Relaxed structures: Rb2SnI6

In Rb2SnI6, every Sn atom was replaced by Te, Hf or Pt. Each began in the structure of Rb2SnI6, and the atoms and the lattice relaxed within its symmetry.

Rb2SnI6 (Fm-3m), unstable to distortion according to a learned potential, relaxed in r2SCAN (VASP):
{"group": "Fm-3m", "cell": {"a": 11.704}, "sites": [["I", "24e", 0, 0, 0.2458], ["Rb", "8c", 0.25, 0.25, 0.25], ["Sn", "4a", 0, 0, 0]]}

Rb2TeI6 (Fm-3m), unstable to distortion according to a learned potential, relaxed in r2SCAN (VASP):
{"group": "Fm-3m", "cell": {"a": 11.768}, "sites": [["I", "24e", 0, 0, 0.2506], ["Rb", "8c", 0.25, 0.25, 0.25], ["Te", "4a", 0, 0, 0]]}

Rb2HfI6 (Fm-3m), unstable to distortion according to a learned potential, relaxed in r2SCAN (VASP):
{"group": "Fm-3m", "cell": {"a": 11.655}, "sites": [["Hf", "4a", 0, 0, 0], ["I", "24e", 0, 0, 0.244], ["Rb", "8c", 0.25, 0.25, 0.25]]}

Rb2PtI6 (Fm-3m), relaxed in r2SCAN (VASP):
{"group": "Fm-3m", "cell": {"a": 11.375}, "sites": [["I", "24e", 0, 0, 0.2368], ["Pt", "4a", 0, 0, 0], ["Rb", "8c", 0.25, 0.25, 0.25]]}
